LaSbAs2O8 (I-4)

LaSbAs2O8 was derived from LaBiO4 (C2/c) by replacing Bi by As, then replacing 50% of the La by Sb in an ordered pattern.

How was it computed?
Structure relaxed by HSE06 in our DFT code. Also run on that structure: mBJ (VASP). Relaxed separately: r2SCAN (our DFT code) and the machine-learned potential MACE-MPA-0+D3(BJ).

Computing times, on virtual CPUs of a shared AMD EPYC server
Method | k-points | One run
HSE06 (our DFT code) | 7×7×7 | 51 s on 8 CPUs
r2SCAN (our DFT code) | 7×7×7 | 86 s on 1 CPU
mBJ (VASP) | 7×7×7 | not given
PBEsol0 (our DFT code) | 3×3×3 | 60 s on 1 CPU
HSE06+BSE (VASP) | 6×6×6 | not given
MACE-MPA-0+D3(BJ) | n/a | under 1 s on 1 CPU
One run is the wall time to compute the 12-atom cell from scratch, at fixed geometry with those k-points, plus any analysis of its bands, orbitals and charges, which differs between methods. Semilocal runs correct the energies, forces and stresses of PBEsol0 (our DFT code) for a coarse k-mesh, and a single run's time leaves them out. The time of a method with +BSE in its name includes its semilocal bands and screening, but not the run whose gap it borrows.

A machine-learned potential finds that this structure, once disturbed, distorts and gains at least 22 meV per atom. Spin-orbit coupling is left out of the properties listed below, though the crystal holds Sb.

Where are the atoms?
Tetragonal, I-4 (No. 82), with a = 5.108 Å, c = 11.667 Å
O 8g (0.246, 0.133, 0.4218), 8g (0.144, 0.256, 0.1747)
Sb 2d (1/2, 0, 1/4)
La 2a (0, 0, 0)
As 2c (0, 1/2, 1/4), 2b (0, 0, 1/2)

La has 8 O at 2.46 to 2.53 Å; Sb has 8 O at 2.40 to 2.48 Å; As has 4 O at 1.69 to 1.70 Å.

What does the calculation predict?
Property | HSE06 | r2SCAN | MACE-MPA-0+D3(BJ) | mBJ
Band gap (eV) | 4.32 | 3.43 | n/a | 3.86
Formation energy (eV/atom) | −1.807 | −1.924 | −2.014 | n/a
Volume per atom (Å³) | 12.68 | 12.74 | 12.87 | n/a
Harmonic-mean electron mass (m_e) | n/a | 0.673 | n/a | 0.874
Harmonic-mean hole mass (m_e) | n/a | 1.02 | n/a | 1.20

In HSE06 the gap is indirect. Excitons were added by the Bethe-Salpeter equation (HSE06+BSE, in VASP), on r2SCAN bands moved rigidly to the gap of HSE06. The equation's k-mesh and limited bands can put its refractive index 5% off, or 10% near the absorption edge. HSE06's gap is often 1 to 3 eV too narrow in a wide-gap crystal, and about 1 eV in a thin film, which puts the excitons too low by as much, and an index up to 15% too high. In HSE06+BSE, the mean refractive index at 589 nm is 2.22.

What is known of its stability?
At 0 K, HSE06 finds it unstable, with imaginary vibration at the zone centre (down to 96i cm⁻¹).